Relaxed structures: CoSi

In CoSi, one Co atom in 16 was replaced by Mn, Zn or Au. All runs used one cell of 32 atoms, in which the atoms and the lattice relaxed.

Mn substituting for Co in CoSi (P213), 1 in 16, spin-polarized, relaxed in PBE (VASP):
{"group": "R3", "cell": {"a": 12.555, "c": 7.682}, "sites": [["Co", "9b", 0.0122, 0.6312, 0.3807], ["Co", "9b", 0.0133, 0.1315, 0.3815], ["Co", "9b", 0.0365, 0.2164, 0.716], ["Co", "9b", 0.1662, 0.8327, 0.1886], ["Co", "9b", 0.1775, 0.4619, 0.712], ["Mn", "3a", 0, 0, 0.8604], ["Si", "3a", 0, 0, 0.1589], ["Si", "9b", 0.0004, 0.5011, 0.1557], ["Si", "9b", 0.0526, 0.8544, 0.9471], ["Si", "9b", 0.0532, 0.3561, 0.9487], ["Si", "9b", 0.1355, 0.1136, 0.6158], ["Si", "9b", 0.1455, 0.6981, 0.9476]]}

Zn substituting for Co in CoSi (P213), 1 in 16, spin-polarized, relaxed in PBE (VASP):
{"group": "R3", "cell": {"a": 12.581, "c": 7.746}, "sites": [["Co", "9b", 0.0482, 0.6992, 0.1988], ["Co", "9b", 0.05, 0.1987, 0.202], ["Co", "9b", 0.1349, 0.0148, 0.8682], ["Co", "9b", 0.1597, 0.457, 0.1993], ["Co", "9b", 0.1642, 0.3341, 0.7276], ["Si", "3a", 0, 0, 0.0849], ["Si", "9b", 0.0027, 0.501, 0.0917], ["Si", "9b", 0.0187, 0.3837, 0.6352], ["Si", "9b", 0.0212, 0.8786, 0.6499], ["Si", "9b", 0.03, 0.8126, 0.9702], ["Si", "9b", 0.1827, 0.7235, 0.961], ["Zn", "3a", 0, 0, 0.403]]}

Au substituting for Co in CoSi (P213), 1 in 16, relaxed in PBE (VASP):
{"group": "R3", "cell": {"a": 12.623, "c": 7.778}, "sites": [["Au", "3a", 0, 0, 0.398], ["Co", "9b", 0.0488, 0.7004, 0.1999], ["Co", "9b", 0.0492, 0.2016, 0.1974], ["Co", "9b", 0.1347, 0.0147, 0.8666], ["Co", "9b", 0.1541, 0.4518, 0.2028], ["Co", "9b", 0.1654, 0.3336, 0.7283], ["Si", "3a", 0, 0, 0.0774], ["Si", "9b", 0.0032, 0.5009, 0.0921], ["Si", "9b", 0.0199, 0.3836, 0.635], ["Si", "9b", 0.0202, 0.8776, 0.6508], ["Si", "9b", 0.0292, 0.8127, 0.9713], ["Si", "9b", 0.1815, 0.7266, 0.964]]}
